Cr12GaSn2 (I4/m)

Cr12GaSn2 was built from Cr4Al (I4/m) by replacing Al by Sn, then replacing 33.3% of the Sn by Ga in an ordered pattern.

The geometry is from r2SCAN (our DFT code, 500 eV cutoff) under symmetry constraints. Values from the hybrid HSE06 (our DFT code), PBEsol (our DFT code) and the machine-learned potential MACE-MPA-0 follow a separate relaxation.

Computing times, on virtual CPUs of a shared AMD EPYC server
Method | k-points | One run
r2SCAN (our DFT code) | 6×6×6 | 76 s on 1 CPU
r2SCAN (VASP) | 6×6×6 | not given
PBEsol (our DFT code) | 6×6×6 | 56 s on 1 CPU
OFR2 (VASP) | 6×6×6 | not given
SCAN (VASP) | 6×6×6 | not given
HSE06 (our DFT code) | 6×6×6 | 63 s on 8 CPUs
MACE-MPA-0 | n/a | under 1 s on 1 CPU
One run is the wall time to compute the 15-atom cell from scratch, at fixed geometry with those k-points, plus any analysis of its bands, orbitals and charges, which differs between methods.

The properties listed below are for a state with no moment on Cr. HSE06 tends to make a metal's bands too wide and its moments too large, so a GGA is often nearer to measurement. The density of states is a broadened average over interpolated bands, and can be 20% or more from the value at the Fermi level itself.

The crystal is tetragonal, I4/m (No. 87), with a = 6.535 Å, c = 8.847 Å. Its sites are Ga 2a (0, 0, 0); Sn 4e (0, 0, 0.331); Cr 8h (0.179, 0.387, 0), 16i (0.316, 0.107, 0.164).

Formation energy (eV/atom): r2SCAN gives 0.344, HSE06 gives 0.946, PBEsol gives 0.113, MACE-MPA-0 gives 0.183
Volume per atom (Å³): r2SCAN gives 12.60, HSE06 gives 12.42, PBEsol gives 12.40, MACE-MPA-0 gives 13.00
Bulk modulus (GPa): PBEsol gives 231, MACE-MPA-0 gives 166
Density of states within 0.4 eV of E_F (states/eV per atom): r2SCAN gives 0.62, HSE06 gives 0.37, PBEsol gives 0.69
Shear modulus (GPa): PBEsol gives 116, MACE-MPA-0 gives 83
Debye temperature from elasticity (K): PBEsol gives 536, MACE-MPA-0 gives 457

It has no band gap in r2SCAN, and the states at the Fermi level are mainly Cr d. It has none in HSE06 either.

At 0 K, PBEsol finds no imaginary vibration at the zone centre. In r2SCAN it is unstable against its elements.